Relaxed structures: NaSbO3

Films of NaSbO3 with (100) faces were cut to different thicknesses. Each has the bulk's composition, and bare surfaces. The in-plane lattice was held at the bulk's, and all atoms relaxed.

NaSbO3 (Pnma), relaxed in r2SCAN (VASP):
{"group": "Pnma", "cell": {"a": 5.462, "b": 7.672, "c": 5.383}, "sites": [["Na", "4c", 0.0422, 0.75, 0.0094], ["O", "4c", 0.0242, 0.25, 0.4103], ["O", "8d", 0.2047, 0.0462, 0.7978], ["Sb", "4b", 0, 0, 0.5]]}

NaSbO3 (Pnma), relaxed in PBEsol (Quantum ESPRESSO):
{"group": "Pnma", "cell": {"a": 5.498, "b": 7.733, "c": 5.431}, "sites": [["Na", "4c", 0.0409, 0.75, 0.0088], ["O", "4c", 0.026, 0.25, 0.4086], ["O", "8d", 0.204, 0.0471, 0.7987], ["Sb", "4b", 0, 0, 0.5]]}

The (100) surface of NaSbO3 (Pnma), 5.5 Å film, relaxed in r2SCAN (VASP):
20
Lattice="7.6718 0 0 0 5.3833 0 0 0 17.9803" pbc="T T F"
O 4.059 4.117 6.506
O 7.664 4.117 6.506
Na 5.861 0.116 6.844
Na 2.025 5.198 6.835
O 5.861 2.313 7.719
Sb 0.07 2.923 7.926
Sb 3.981 2.923 7.926
O 2.025 3.176 8.082
O 0.437 1.016 8.275
O 3.614 1.016 8.275
O 4.273 3.708 9.705
O 7.45 3.708 9.705
O 5.861 0.484 9.898
Sb 0.145 0.231 10.054
Sb 3.906 0.231 10.054
O 2.025 5.005 10.262
Na 5.861 2.507 11.146
Na 2.025 2.808 11.137
O 0.223 1.425 11.474
O 3.828 1.425 11.474

The (100) surface of NaSbO3 (Pnma), 5.5 Å film, relaxed in PBEsol (Quantum ESPRESSO):
20
Lattice="7.7334 0 0 0 5.4314 0 0 0 17.9803" pbc="T T F"
O 4.09 4.153 6.511
O 7.727 4.153 6.511
Na 2.042 5.23 6.808
Na 5.908 0.114 6.899
O 5.908 2.338 7.733
Sb 0.069 2.956 7.938
Sb 4.014 2.956 7.938
O 2.042 3.209 8.106
O 0.436 1.025 8.243
O 3.647 1.025 8.243
O 4.302 3.74 9.737
O 7.514 3.74 9.737
O 5.908 0.493 9.874
Sb 0.147 0.24 10.042
Sb 3.936 0.24 10.042
O 2.042 5.054 10.247
Na 2.042 2.829 11.081
Na 5.908 2.514 11.172
O 0.223 1.437 11.469
O 3.86 1.437 11.469

The (100) surface of NaSbO3 (Pnma), 8.2 Å film, relaxed in r2SCAN (VASP):
30
Lattice="7.6718 0 0 0 5.3833 0 0 0 20.7237" pbc="T T F"
O 4.073 3.929 6.398
O 7.65 3.929 6.398
Na 5.861 5.251 6.575
Na 2.025 5.08 7.036
O 5.861 1.988 7.562
Sb 0.041 2.696 7.791
Sb 4.01 2.696 7.791
O 2.025 2.897 7.813
O 0.426 0.929 8.593
O 3.624 0.929 8.593
O 4.285 3.682 9.431
O 7.437 3.682 9.431
Na 2.025 2.693 10.093
O 5.861 0.467 10.325
Sb 0.107 0 10.362
Sb 3.943 0 10.362
O 2.025 4.917 10.399
Na 5.861 2.691 10.63
O 0.449 1.701 11.293
O 3.601 1.701 11.293
O 4.262 4.454 12.13
O 7.46 4.454 12.13
O 5.861 2.486 12.91
Sb 0.174 2.687 12.932
Sb 3.877 2.687 12.932
O 2.025 3.396 13.161
Na 5.861 0.303 13.687
Na 2.025 0.132 14.149
O 0.237 1.454 14.326
O 3.814 1.454 14.326

The (100) surface of NaSbO3 (Pnma), 8.2 Å film, relaxed in PBEsol (Quantum ESPRESSO):
30
Lattice="7.7334 0 0 0 5.4314 0 0 0 20.7237" pbc="T T F"
O 4.112 3.953 6.386
O 7.704 3.953 6.386
Na 5.908 5.283 6.665
Na 2.042 5.115 7.021
O 5.908 1.992 7.585
Sb 0.04 2.717 7.784
Sb 4.043 2.717 7.784
O 2.042 2.918 7.786
O 0.435 0.926 8.57
O 3.648 0.926 8.57
O 4.32 3.709 9.439
O 7.497 3.709 9.439
Na 2.042 2.718 10.092
O 5.908 0.477 10.329
Sb 0.108 0 10.362
Sb 3.975 0 10.362
O 2.042 4.955 10.395
Na 5.908 2.713 10.632
O 0.453 1.723 11.284
O 3.63 1.723 11.284
O 4.302 4.506 12.154
O 7.515 4.506 12.154
O 5.908 2.513 12.938
Sb 0.177 2.714 12.939
Sb 3.907 2.714 12.939
O 2.042 3.44 13.139
Na 5.908 0.317 13.703
Na 2.042 0.149 14.059
O 0.246 1.478 14.338
O 3.838 1.478 14.338

The (100) surface of NaSbO3 (Pnma), 11.0 Å film, relaxed in r2SCAN (VASP):
40
Lattice="7.6718 0 0 0 5.3833 0 0 0 23.4672" pbc="T T F"
O 0.015 4.001 6.395
O 4.035 4.001 6.395
Na 5.861 5.321 6.582
Na 2.025 5.152 7.028
O 5.861 2.1 7.559
Sb 0.048 2.798 7.817
Sb 4.003 2.798 7.817
O 2.025 3.032 7.972
O 0.411 1.01 8.577
O 3.639 1.01 8.577
O 4.321 3.787 9.435
O 7.402 3.787 9.435
Sb 0.086 0.115 10.339
Sb 3.965 0.115 10.339
Na 2.025 2.832 10.315
O 5.861 0.598 10.361
O 2.025 5.073 10.442
Na 5.861 2.833 10.757
O 0.41 1.734 11.435
O 3.641 1.734 11.435
O 4.246 4.426 12.032
O 7.477 4.426 12.032
Na 2.025 0.142 12.711
O 5.861 2.382 13.025
Sb 0.129 2.807 13.128
Sb 3.922 2.807 13.128
O 2.025 3.29 13.107
Na 5.861 0.14 13.152
O 0.485 1.095 14.032
O 3.566 1.095 14.032
O 4.247 3.702 14.89
O 7.475 3.702 14.89
O 5.861 0.341 15.495
Sb 0.167 0.107 15.65
Sb 3.884 0.107 15.65
O 2.025 4.792 15.908
Na 5.861 2.46 16.439
Na 2.025 2.629 16.886
O 0.2 1.31 17.072
O 3.851 1.31 17.072

The (100) surface of NaSbO3 (Pnma), 11.0 Å film, relaxed in PBEsol (Quantum ESPRESSO):
40
Lattice="7.7334 0 0 0 5.4314 0 0 0 23.4672" pbc="T T F"
O 0.009 4.027 6.368
O 4.074 4.027 6.368
Na 5.908 5.361 6.636
Na 2.042 5.189 6.991
O 5.908 2.109 7.567
Sb 0.047 2.827 7.801
Sb 4.037 2.827 7.801
O 2.042 3.067 7.954
O 0.419 1.013 8.542
O 3.664 1.013 8.542
O 4.359 3.82 9.433
O 7.458 3.82 9.433
Sb 0.087 0.123 10.328
Sb 3.996 0.123 10.328
Na 2.042 2.861 10.308
O 5.908 0.614 10.363
O 2.042 5.116 10.434
Na 5.908 2.86 10.749
O 0.416 1.759 11.425
O 3.667 1.759 11.425
O 4.282 4.475 12.043
O 7.534 4.475 12.043
Na 2.042 0.145 12.719
O 5.908 2.401 13.033
Sb 0.129 2.839 13.139
Sb 3.954 2.839 13.139
O 2.042 3.33 13.104
Na 5.908 0.146 13.159
O 0.492 1.105 14.034
O 3.591 1.105 14.034
O 4.285 3.728 14.925
O 7.531 3.728 14.925
O 5.908 0.351 15.513
Sb 0.17 0.111 15.666
Sb 3.913 0.111 15.666
O 2.042 4.825 15.9
Na 5.908 2.473 16.476
Na 2.042 2.645 16.831
O 0.207 1.311 17.099
O 3.876 1.311 17.099
